Relaxed structures: HfSSe

In a sheet of HfSSe, one S atom in 12 was replaced by Cl or As. All runs used one cell of 36 atoms, in which the atoms and the in-plane lattice relaxed.

A sheet of HfSSe, relaxed in PBE (Quantum ESPRESSO):
36
Lattice="0 12.8936 0 -11.1662 -6.4468 0 0 0 16.0412" pbc="T T F"
S -9.305 -3.223 6.513
S -5.583 -3.223 6.513
S -7.444 0 6.513
S -3.722 0 6.513
S 0 0 6.513
S -9.305 3.223 6.513
S -5.583 3.223 6.513
S -1.861 3.223 6.513
S -7.444 6.447 6.513
S -3.722 6.447 6.513
S 0 6.447 6.513
S -1.861 9.67 6.513
Hf -9.305 -5.372 7.905
Hf -7.444 -2.149 7.905
Hf -3.722 -2.149 7.905
Hf -9.305 1.074 7.905
Hf -5.583 1.074 7.905
Hf -1.861 1.074 7.905
Hf -7.444 4.298 7.905
Hf -3.722 4.298 7.905
Hf 0 4.298 7.905
Hf -5.583 7.521 7.905
Hf -1.861 7.521 7.905
Hf 0 10.745 7.905
Se -7.444 -4.298 9.531
Se -9.305 -1.074 9.531
Se -5.583 -1.074 9.531
Se -1.861 -1.074 9.531
Se -7.444 2.149 9.531
Se -3.722 2.149 9.531
Se 0 2.149 9.531
Se -9.305 5.372 9.531
Se -5.583 5.372 9.531
Se -1.861 5.372 9.531
Se -3.722 8.596 9.531
Se 0 8.596 9.531

Cl substituting for S in a sheet of HfSSe, 1 in 12, relaxed in PBE (Quantum ESPRESSO):
36
Lattice="0 12.8663 0 -11.1426 -6.4332 0 0 0 16.0412" pbc="T T F"
S -9.278 -3.247 6.516
S -5.553 -3.206 6.484
S -7.428 0 6.45
S -3.691 0.022 6.516
Cl 0 0 6.502
S -9.316 3.226 6.516
S -5.59 3.227 6.484
S -1.864 3.186 6.516
S -3.714 6.433 6.45
S 0 6.412 6.484
S -7.452 6.455 6.516
S -1.827 9.659 6.516
Hf -7.407 -2.12 7.875
Hf -3.707 -2.14 7.903
Hf -9.275 1.042 7.875
Hf -5.603 1.079 7.875
Hf -7.436 4.293 7.903
Hf -3.735 4.313 7.875
Hf 0 4.28 7.903
Hf -5.54 7.512 7.875
Hf -1.867 7.475 7.875
Hf -9.172 -5.295 8.011
Hf -1.971 1.138 8.011
Hf 0 10.591 8.011
Se -9.278 -1.071 9.52
Se -5.576 -1.067 9.52
Se -1.846 -1.066 9.538
Se -7.431 2.137 9.52
Se 0 2.132 9.538
Se -9.297 5.367 9.538
Se -5.566 5.367 9.52
Se -1.864 5.362 9.52
Se -3.712 8.57 9.52
Se -7.379 -4.26 9.569
Se -3.763 2.173 9.569
Se 0 8.521 9.569

As substituting for S in a sheet of HfSSe, 1 in 12, relaxed in PBE (Quantum ESPRESSO):
36
Lattice="0 12.8546 0 -11.1324 -6.4273 0 0 0 16.0412" pbc="T T F"
As 0 0 6.251
S -9.272 -3.183 6.507
S -5.572 -3.217 6.53
S -7.422 0 6.535
S -3.74 -0.011 6.507
S -9.252 3.194 6.507
S -5.56 3.21 6.53
S -1.86 3.245 6.507
S -7.392 6.416 6.507
S -3.711 6.427 6.535
S 0 6.434 6.53
S -1.88 9.621 6.507
Hf -9.303 -5.371 7.85
Hf -7.426 -2.148 7.924
Hf -3.703 -2.138 7.908
Hf -9.28 1.078 7.924
Hf -5.559 1.07 7.924
Hf -1.829 1.056 7.85
Hf -7.429 4.289 7.908
Hf -3.706 4.279 7.924
Hf 0 4.276 7.908
Hf -5.573 7.498 7.924
Hf -1.853 7.505 7.924
Hf 0 10.742 7.85
Se -7.437 -4.293 9.548
Se -1.852 -1.069 9.531
Se -3.696 2.134 9.548
Se 0 2.139 9.531
Se -9.28 5.358 9.531
Se 0 8.587 9.548
Se -9.281 -1.075 9.563
Se -5.561 -1.073 9.563
Se -7.423 2.147 9.563
Se -5.571 5.355 9.563
Se -1.852 5.353 9.563
Se -3.71 8.575 9.563
